Relaxed structures from a DFT study of As on Ga's site in Ga2O3 (R-3c)

They can include metastable forms, forms that only their symmetry keeps from distorting, and reference structures, such as a clean host or a free molecule. Many lattices were held, and may come from another functional.

A supercell with the defect (1 As, 31 Ga and 48 O atoms, charge +2), relaxed in r2SCAN:
80
Lattice="-4.9964 -8.6539 0 -9.9927 0 0 -4.9964 -2.8846 -8.9768" pbc="T T T"
Ga -14.989 -8.653 -8.68
Ga -10.015 -8.659 -8.69
Ga -12.484 -4.304 -8.69
Ga -7.478 -4.343 -8.69
O -13.974 -10.113 -7.871
O -16.758 -8.8 -7.869
O -11.748 -8.801 -7.857
O -9.249 -7.096 -7.857
O -14.233 -7.043 -7.87
O -6.487 -5.774 -7.859
O -11.516 -5.749 -7.858
O -9.213 -4.458 -7.857
O -11.743 -2.729 -7.857
O -9.131 -10.195 -7.76
O -14.255 -4.298 -7.76
O -6.59 -2.808 -7.759
Ga -12.48 -7.199 -7.036
Ga -7.51 -7.208 -7.035
Ga -9.988 -2.899 -7.035
As -4.996 -2.884 -6.894
Ga -17.439 -10.075 -6.44
Ga -12.533 -10.066 -6.44
Ga -14.994 -5.821 -6.44
Ga -9.992 -5.769 -6.437
O -10.734 -10.291 -5.642
O -15.728 -10.228 -5.616
O -13.258 -8.51 -5.616
O -8.255 -8.538 -5.623
O -15.981 -7.226 -5.614
O -10.975 -7.221 -5.62
O -13.258 -5.893 -5.623
O -8.243 -5.896 -5.621
O -10.76 -4.194 -5.621
O -5.709 -4.154 -5.644
O -13.536 -2.866 -5.641
O -8.465 -2.879 -5.622
Ga -14.989 -8.654 -4.764
Ga -9.971 -8.631 -4.774
Ga -12.482 -4.357 -4.774
Ga -7.525 -4.319 -4.775
Ga -12.492 -7.222 -4.197
Ga -7.483 -7.205 -4.196
Ga -10.002 -2.877 -4.196
Ga -4.996 -2.883 -4.033
O -11.49 -8.671 -3.401
O -6.51 -8.651 -3.36
O -14.229 -7.341 -3.359
O -9.216 -7.343 -3.362
O -11.746 -5.649 -3.362
O -6.731 -5.612 -3.399
O -9.014 -4.309 -3.363
O -4.013 -4.347 -3.36
O -11.756 -3.019 -3.399
O -6.754 -3.002 -3.359
O -9.238 -1.31 -3.359
O -4.221 -1.299 -3.359
Ga -9.993 -5.769 -2.561
Ga -5.017 -5.788 -2.537
Ga -7.501 -1.414 -2.537
Ga -2.471 -1.45 -2.537
Ga -14.989 -8.654 -1.944
Ga -9.961 -8.662 -1.938
Ga -12.514 -4.35 -1.939
Ga -7.502 -4.295 -1.939
O -13.244 -8.772 -1.114
O -8.213 -8.784 -1.081
O -10.713 -7.09 -1.132
O -5.769 -7.087 -1.113
O -13.491 -5.803 -1.079
O -8.491 -5.732 -1.131
O -10.775 -4.489 -1.132
O -5.759 -4.457 -1.13
O -3.255 -2.763 -1.131
O -8.274 -2.724 -1.081
O -10.965 -1.452 -1.112
O -5.975 -1.437 -1.129
Ga -12.433 -7.22 -0.346
Ga -7.517 -7.157 -0.347
Ga -10.029 -2.932 -0.347
Ga -4.996 -2.885 -0.29

A supercell with the defect (1 As, 63 Ga and 96 O atoms, charge +2), relaxed in r2SCAN:
160
Lattice="9.9927 -5.7693 -4.4884 0 11.5386 -4.4884 9.9927 5.7693 4.4884" pbc="T T T"
O 10.728 4.356 -7.754
O 8.402 5.84 -7.755
O 10.85 7.112 -7.754
As 9.993 5.769 -6.888
Ga 9.992 2.83 -6.442
Ga 7.449 7.24 -6.442
Ga 12.539 7.237 -6.442
O 11.726 0.128 -5.613
O 9.009 1.432 -5.609
O 6.757 2.771 -5.621
O 11.718 2.761 -5.614
O 9.283 4.501 -5.644
O 14.207 4.466 -5.621
O 6.525 5.779 -5.614
O 11.446 5.789 -5.644
O 9.249 7.018 -5.644
O 4.241 7.089 -5.613
O 14.24 7.086 -5.609
O 6.729 8.79 -5.61
O 11.735 8.767 -5.614
O 9.014 10.07 -5.621
O 14.011 10.091 -5.613
Ga 9.991 -0.015 -4.777
Ga 7.465 4.338 -4.763
Ga 12.496 4.296 -4.763
Ga 4.984 8.664 -4.778
Ga 10.018 8.674 -4.763
Ga 15.003 8.66 -4.778
Ga 9.972 -2.895 -4.206
Ga 7.5 1.444 -4.196
Ga 12.488 1.428 -4.187
Ga 4.986 5.78 -4.188
Ga 14.985 5.773 -4.196
Ga 2.5 10.119 -4.206
Ga 7.494 10.091 -4.196
Ga 12.506 10.101 -4.187
Ga 17.507 10.083 -4.206
Ga 9.993 5.769 -4.028
O 8.238 -3.041 -3.368
O 13.21 -3.034 -3.38
O 10.745 -1.343 -3.365
O 8.481 -0.005 -3.37
O 13.475 -0.004 -3.362
O 5.763 1.316 -3.376
O 10.751 1.297 -3.364
O 15.747 1.308 -3.35
O 3.253 3.017 -3.351
O 8.27 3.035 -3.397
O 13.239 3.01 -3.363
O 5.98 4.338 -3.363
O 10.976 4.309 -3.366
O 15.965 4.332 -3.376
O 3.252 5.641 -3.362
O 8.238 5.647 -3.366
O 13.223 5.643 -3.396
O 5.741 7.349 -3.364
O 15.75 7.347 -3.371
O 0.761 7.385 -3.38
O 10.766 7.351 -3.366
O 8.487 8.629 -3.396
O 3.458 8.675 -3.365
O 13.487 8.662 -3.364
O 18.5 8.654 -3.368
O 5.749 9.966 -3.37
O 10.76 9.96 -3.362
O 15.777 9.976 -3.365
O 3.241 11.694 -3.367
O 8.252 11.66 -3.376
O 13.252 11.672 -3.362
O 10.979 12.983 -3.35
O 16.008 12.957 -3.38
Ga 7.495 -1.437 -2.546
Ga 12.487 -1.434 -2.539
Ga 5.004 2.887 -2.545
Ga 9.99 2.858 -2.524
Ga 14.984 2.89 -2.545
Ga 2.508 7.211 -2.539
Ga 7.474 7.228 -2.524
Ga 12.516 7.222 -2.524
Ga 17.483 7.209 -2.546
Ga 5.001 11.536 -2.546
Ga 9.991 11.531 -2.545
Ga 14.985 11.531 -2.539
Ga 5.013 -0.006 -1.965
Ga 17.485 4.345 -1.964
Ga 7.48 12.97 -1.964
Ga 9.992 -0.013 -1.946
Ga 14.998 0 -1.937
Ga 2.493 4.319 -1.937
Ga 7.493 4.329 -1.928
Ga 12.49 4.324 -1.927
Ga 4.986 8.661 -1.946
Ga 9.996 8.654 -1.927
Ga 15.001 8.66 -1.946
Ga 12.487 12.989 -1.937
O 4.006 -1.431 -1.123
O 1.737 -0.116 -1.104
O 6.745 -0.136 -1.129
O 11.732 -0.141 -1.118
O 16.761 -0.124 -1.082
O 4.273 1.572 -1.134
O 9.237 1.566 -1.126
O 14.238 1.573 -1.108
O 19.217 1.562 -1.104
O 1.505 2.854 -1.082
O 6.519 2.886 -1.123
O 11.507 2.879 -1.115
O 16.488 2.915 -1.133
O 4.236 4.191 -1.108
O 9.24 4.199 -1.126
O 14.226 4.202 -1.123
O 19.222 4.185 -1.123
O 6.733 5.903 -1.115
O 11.729 5.902 -1.127
O 16.731 5.91 -1.129
O 4.005 7.218 -1.118
O 9.01 7.206 -1.126
O 14.011 7.216 -1.126
O 6.731 8.525 -1.126
O 11.739 8.526 -1.115
O 9.233 10.219 -1.124
O 14.241 10.231 -1.118
O 6.502 11.534 -1.129
O 11.505 11.544 -1.108
O 9.217 12.822 -1.133
O 6.75 14.554 -1.123
O 11.712 14.577 -1.082
O 9.024 15.862 -1.104
Ga 2.559 1.436 -0.349
Ga 7.496 1.437 -0.302
Ga 12.491 1.434 -0.289
Ga 17.462 1.498 -0.349
Ga 4.99 5.773 -0.289
Ga 9.993 5.769 -0.284
Ga 14.993 5.773 -0.302
Ga 7.49 10.097 -0.302
Ga 12.498 10.1 -0.289
Ga 9.957 14.373 -0.349
Ga 5.002 2.894 0.297
Ga 9.999 2.883 0.301
Ga 14.979 2.885 0.297
Ga 7.49 7.208 0.301
Ga 12.49 7.217 0.3
Ga 9.998 11.529 0.297
O 5.974 1.445 1.118
O 8.259 2.749 1.122
O 13.248 2.755 1.139
O 5.755 4.458 1.139
O 10.753 4.458 1.133
O 15.747 4.451 1.118
O 8.478 5.766 1.133
O 13.476 5.777 1.122
O 10.749 7.083 1.133
O 8.245 8.782 1.122
O 10.977 10.095 1.139
O 8.258 11.412 1.118
Ga 7.5 4.315 1.94
Ga 12.498 4.337 1.941
Ga 9.981 8.655 1.94
Ga 9.993 5.769 2.541

A supercell with the defect (1 As, 31 Ga and 48 O atoms, charge +2), relaxed in HSE06:
80
Lattice="-4.9859 -8.6358 0 -9.9717 0 0 -4.9859 -2.8786 -8.9693" pbc="T T T"
Ga -14.957 -8.636 -8.664
Ga -9.993 -8.643 -8.674
Ga -12.46 -4.295 -8.674
Ga -7.461 -4.333 -8.674
O -13.947 -10.092 -7.861
O -16.721 -8.78 -7.859
O -14.202 -7.031 -7.859
O -6.475 -5.763 -7.85
O -11.723 -8.781 -7.849
O -9.228 -7.085 -7.847
O -11.494 -5.737 -7.848
O -9.191 -4.446 -7.847
O -11.716 -2.725 -7.849
O -9.117 -10.178 -7.743
O -14.226 -4.283 -7.743
O -6.57 -2.806 -7.743
Ga -12.453 -7.184 -7.03
Ga -7.494 -7.192 -7.03
Ga -9.967 -2.894 -7.03
As -4.985 -2.879 -6.874
Ga -17.404 -10.052 -6.429
Ga -12.507 -10.047 -6.429
Ga -14.961 -5.81 -6.429
Ga -9.971 -5.757 -6.424
O -10.71 -10.273 -5.637
O -15.698 -10.206 -5.608
O -13.229 -8.497 -5.608
O -8.238 -8.522 -5.613
O -15.944 -7.21 -5.606
O -10.948 -7.207 -5.613
O -13.23 -5.88 -5.613
O -8.227 -5.881 -5.614
O -10.739 -4.188 -5.613
O -5.694 -4.144 -5.64
O -13.51 -2.861 -5.637
O -8.445 -2.874 -5.612
Ga -14.957 -8.636 -4.761
Ga -9.948 -8.611 -4.768
Ga -12.455 -4.35 -4.769
Ga -7.511 -4.311 -4.769
Ga -12.466 -7.209 -4.186
Ga -7.466 -7.191 -4.186
Ga -9.982 -2.87 -4.186
Ga -4.985 -2.877 -4.014
O -11.467 -8.653 -3.395
O -6.498 -8.634 -3.353
O -14.198 -7.324 -3.352
O -9.194 -7.326 -3.356
O -11.721 -5.641 -3.355
O -6.716 -5.602 -3.394
O -8.998 -4.3 -3.357
O -4.008 -4.338 -3.352
O -11.731 -3.012 -3.394
O -6.737 -2.994 -3.351
O -9.217 -1.309 -3.352
O -4.211 -1.3 -3.351
Ga -9.971 -5.757 -2.56
Ga -5.008 -5.777 -2.535
Ga -7.485 -1.409 -2.536
Ga -2.463 -1.448 -2.535
Ga -14.957 -8.636 -1.934
Ga -9.939 -8.645 -1.928
Ga -12.489 -4.343 -1.928
Ga -7.487 -4.285 -1.928
O -13.217 -8.752 -1.109
O -8.195 -8.763 -1.074
O -10.69 -7.078 -1.128
O -5.758 -7.075 -1.108
O -13.46 -5.794 -1.073
O -8.47 -5.72 -1.127
O -10.754 -4.479 -1.128
O -5.749 -4.446 -1.126
O -3.249 -2.76 -1.127
O -8.259 -2.72 -1.074
O -10.94 -1.45 -1.108
O -5.959 -1.435 -1.126
Ga -12.403 -7.207 -0.349
Ga -7.501 -7.14 -0.349
Ga -10.01 -2.928 -0.35
Ga -4.986 -2.879 -0.29

A supercell with the defect (1 As, 31 Ga and 48 O atoms, charge +2), relaxed in PBEsol:
80
Lattice="-5.0039 -8.667 0 -10.0078 0 0 -5.0039 -2.889 -8.9679" pbc="T T T"
Ga -15.011 -8.667 -8.659
Ga -10.03 -8.67 -8.671
Ga -7.491 -4.352 -8.671
Ga -12.501 -4.312 -8.672
O -13.995 -10.129 -7.86
O -16.783 -8.814 -7.857
O -14.255 -7.054 -7.858
O -9.133 -10.204 -7.756
O -11.766 -8.815 -7.845
O -9.264 -7.104 -7.845
O -11.53 -5.758 -7.847
O -6.495 -5.783 -7.848
O -9.228 -4.466 -7.846
O -14.275 -4.318 -7.755
O -6.612 -2.806 -7.755
O -11.761 -2.732 -7.845
Ga -12.498 -7.21 -7.033
Ga -7.522 -7.218 -7.033
Ga -10.003 -2.905 -7.033
As -5.003 -2.889 -6.884
Ga -17.463 -10.087 -6.422
Ga -12.555 -10.081 -6.423
Ga -15.015 -5.834 -6.422
Ga -10.007 -5.778 -6.418
O -10.754 -10.306 -5.625
O -15.75 -10.247 -5.607
O -13.277 -8.522 -5.607
O -8.266 -8.549 -5.613
O -16.007 -7.238 -5.604
O -10.993 -7.232 -5.61
O -13.275 -5.906 -5.613
O -8.254 -5.907 -5.612
O -10.775 -4.2 -5.611
O -5.716 -4.166 -5.628
O -13.552 -2.868 -5.624
O -8.481 -2.884 -5.611
Ga -15.011 -8.668 -4.763
Ga -9.984 -8.642 -4.772
Ga -12.499 -4.366 -4.772
Ga -7.538 -4.326 -4.773
Ga -12.51 -7.234 -4.181
Ga -7.493 -7.216 -4.18
Ga -10.018 -2.882 -4.18
Ga -5.003 -2.888 -4.01
O -11.504 -8.684 -3.393
O -6.517 -8.664 -3.353
O -14.251 -7.354 -3.351
O -9.23 -7.356 -3.354
O -11.765 -5.657 -3.354
O -6.743 -5.618 -3.391
O -4.016 -4.354 -3.353
O -9.026 -4.316 -3.356
O -11.774 -3.025 -3.391
O -6.765 -3.009 -3.351
O -9.254 -1.31 -3.352
O -4.229 -1.299 -3.35
Ga -10.007 -5.778 -2.562
Ga -5.024 -5.798 -2.539
Ga -2.474 -1.452 -2.539
Ga -7.513 -1.416 -2.54
Ga -15.011 -8.667 -1.93
Ga -9.977 -8.676 -1.923
Ga -12.532 -4.356 -1.924
Ga -7.513 -4.304 -1.924
O -13.262 -8.788 -1.11
O -8.225 -8.801 -1.078
O -10.729 -7.099 -1.127
O -5.776 -7.097 -1.109
O -13.513 -5.812 -1.075
O -8.505 -5.743 -1.125
O -10.788 -4.498 -1.127
O -5.766 -4.466 -1.126
O -3.26 -2.766 -1.126
O -8.285 -2.728 -1.077
O -10.983 -1.455 -1.107
O -5.985 -1.441 -1.124
Ga -10.043 -2.935 -0.351
Ga -12.453 -7.231 -0.35
Ga -7.527 -7.171 -0.35
Ga -5.004 -2.89 -0.294
